Relaxed structures: Na4BaAs2

In Na4BaAs2, every As atom was replaced by P or Sb. Each began in the structure of Na4BaAs2, and the atoms and the lattice relaxed within its symmetry.

Na4BaAs2 (R-3m), relaxed in WC (GPAW):
{"group": "R-3m", "cell": {"a": 5.001, "c": 25.921}, "sites": [["As", "6c", 0, 0, 0.2552], ["Ba", "3a", 0, 0, 0], ["Na", "6c", 0, 0, 0.1389], ["Na", "6c", 0, 0, 0.4179]]}

Na4BaAs2 (R-3m), relaxed in r2SCAN+D4 (VASP):
{"group": "R-3m", "cell": {"a": 4.985, "c": 26.114}, "sites": [["As", "6c", 0, 0, 0.2532], ["Ba", "3a", 0, 0, 0], ["Na", "6c", 0, 0, 0.138], ["Na", "6c", 0, 0, 0.4184]]}

Na4BaAs2 (R-3m), relaxed in AM05 (SIESTA):
{"group": "R-3m", "cell": {"a": 5.014, "c": 26.09}, "sites": [["As", "6c", 0, 0, 0.2549], ["Ba", "3a", 0, 0, 0], ["Na", "6c", 0, 0, 0.1388], ["Na", "6c", 0, 0, 0.4192]]}

Na4BaP2 (R-3m), relaxed in r2SCAN (VASP):
{"group": "R-3m", "cell": {"a": 4.882, "c": 25.705}, "sites": [["Ba", "3a", 0, 0, 0], ["Na", "6c", 0, 0, 0.1385], ["Na", "6c", 0, 0, 0.419], ["P", "6c", 0, 0, 0.2526]]}

Na4BaP2 (R-3m), relaxed in PBEsol (VASP):
{"group": "R-3m", "cell": {"a": 4.872, "c": 25.352}, "sites": [["Ba", "3a", 0, 0, 0], ["Na", "6c", 0, 0, 0.139], ["Na", "6c", 0, 0, 0.4179], ["P", "6c", 0, 0, 0.2547]]}

Na4BaP2 (R-3m), relaxed in WC (GPAW):
{"group": "R-3m", "cell": {"a": 4.883, "c": 25.462}, "sites": [["Ba", "3a", 0, 0, 0], ["Na", "6c", 0, 0, 0.1389], ["Na", "6c", 0, 0, 0.4181], ["P", "6c", 0, 0, 0.2544]]}

Na4BaP2 (R-3m), relaxed in AM05 (SIESTA):
{"group": "R-3m", "cell": {"a": 4.898, "c": 25.618}, "sites": [["Ba", "3a", 0, 0, 0], ["Na", "6c", 0, 0, 0.1388], ["Na", "6c", 0, 0, 0.4191], ["P", "6c", 0, 0, 0.2542]]}

Na4BaSb2 (R-3m), relaxed in r2SCAN (VASP):
{"group": "R-3m", "cell": {"a": 5.29, "c": 27.386}, "sites": [["Ba", "3a", 0, 0, 0], ["Na", "6c", 0, 0, 0.1378], ["Na", "6c", 0, 0, 0.4183], ["Sb", "6c", 0, 0, 0.254]]}

Na4BaSb2 (R-3m), relaxed in PBEsol (VASP):
{"group": "R-3m", "cell": {"a": 5.274, "c": 26.867}, "sites": [["Ba", "3a", 0, 0, 0], ["Na", "6c", 0, 0, 0.1381], ["Na", "6c", 0, 0, 0.4166], ["Sb", "6c", 0, 0, 0.2564]]}

Na4BaSb2 (R-3m), relaxed in r2SCAN+D4 (VASP):
{"group": "R-3m", "cell": {"a": 5.281, "c": 27.296}, "sites": [["Ba", "3a", 0, 0, 0], ["Na", "6c", 0, 0, 0.1368], ["Na", "6c", 0, 0, 0.4171], ["Sb", "6c", 0, 0, 0.254]]}

Na4BaSb2 (R-3m), relaxed in AM05 (SIESTA):
{"group": "R-3m", "cell": {"a": 5.296, "c": 27.113}, "sites": [["Ba", "3a", 0, 0, 0], ["Na", "6c", 0, 0, 0.1383], ["Na", "6c", 0, 0, 0.4187], ["Sb", "6c", 0, 0, 0.256]]}

Na4BaP2 (R-3m), held on the lattice of Na4BaAs2, relaxed in r2SCAN (VASP):
{"group": "R-3m", "cell": {"a": 4.994, "c": 26.2}, "sites": [["Ba", "3a", 0, 0, 0], ["Na", "6c", 0, 0, 0.1389], ["Na", "6c", 0, 0, 0.4189], ["P", "6c", 0, 0, 0.2526]]}

Na4BaP2 (R-3m), held on the lattice of Na4BaAs2, relaxed in PBEsol (VASP):
{"group": "R-3m", "cell": {"a": 4.99, "c": 25.814}, "sites": [["Ba", "3a", 0, 0, 0], ["Na", "6c", 0, 0, 0.1395], ["Na", "6c", 0, 0, 0.4171], ["P", "6c", 0, 0, 0.255]]}

Na4BaP2 (R-3m), held on the lattice of Na4BaAs2, relaxed in r2SCAN+D4 (VASP):
{"group": "R-3m", "cell": {"a": 4.981, "c": 26.164}, "sites": [["Ba", "3a", 0, 0, 0], ["Na", "6c", 0, 0, 0.138], ["Na", "6c", 0, 0, 0.4183], ["P", "6c", 0, 0, 0.2527]]}

Na4BaP2 (R-3m), held on the lattice of Na4BaAs2, relaxed in AM05 (SIESTA):
{"group": "R-3m", "cell": {"a": 5.014, "c": 26.089}, "sites": [["Ba", "3a", 0, 0, 0], ["Na", "6c", 0, 0, 0.1391], ["Na", "6c", 0, 0, 0.4183], ["P", "6c", 0, 0, 0.2545]]}
